Computed properties of Y3Lu3Al2N (Fmm2)

This crystal was built from Sc6Al2N (Fm-3m) by replacing 50% of the Sc by Lu in an ordered pattern, then replacing Sc by Y.

PBEsol: plane-wave DFT, gave the structure
HSE06: hybrid DFT, relaxed for itself
PET-MAD-S 1.6: machine-learned potential, relaxed for itself
r2SCAN: meta-GGA DFT, relaxed for itself

Computing times, on virtual CPUs of a shared AMD EPYC server
Method | k-points | One run
PBEsol | 7×7×7 | 1.7 min on 1 CPU
r2SCAN | 7×7×7 | 87 s on 1 CPU
HSE06 | 7×7×7 | 67 s on 12 CPUs
HISS | 7×7×7 | 86 s on 12 CPUs
PET-MAD-S 1.6 | n/a | under 1 s on 1 CPU
One run is the wall time to compute the 9-atom cell from scratch, at fixed geometry with those k-points, plus any analysis of its bands, orbitals and charges, which differs between methods.

HSE06 tends to make a metal's bands too wide and its moments too large, so a GGA is often nearer to measurement. The density of states is a broadened average over interpolated bands, and can be 20% or more from the value at the Fermi level itself.

Property | PBEsol | HSE06 | PET-MAD-S 1.6 | r2SCAN
Formation energy (eV/atom) | −0.602 | −0.613 | −0.665 | −0.644
Volume per atom (Å³) | 22.66 | 23.71 | 23.41 | 23.39
Bulk modulus (GPa) | 70 | n/a | 68 | 69
Density of states at E_F (states/eV per atom) | 0.73 | 0.69 | n/a | 0.78
Shear modulus (GPa) | 48 | n/a | 40 | 47
Debye temperature from elasticity (K) | 306 | n/a | 282 | 304
Highest phonon at Γ (cm⁻¹) | 426 | n/a | 446 | 412

It has no band gap in PBEsol, and the states at the Fermi level are mainly Y d and Lu d. It has none in HSE06 or HISS either.

At 0 K, PBEsol finds no imaginary vibration at the zone centre.

The crystal is orthorhombic (Fmm2). Its primitive cell in extended XYZ format, in Å:
9
Lattice="0 4.6733 4.7092 4.6328 0 4.7092 4.6328 4.6733 0" pbc="T T T"
N 4.633 0.058 4.709
Al 2.316 2.332 2.355
Al 6.949 7.005 7.064
Lu 2.257 4.664 4.709
Lu 7.009 4.664 4.709
Lu 4.633 2.298 4.709
Y 4.633 7.034 4.709
Y 4.633 4.665 2.342
Y 4.633 4.665 7.076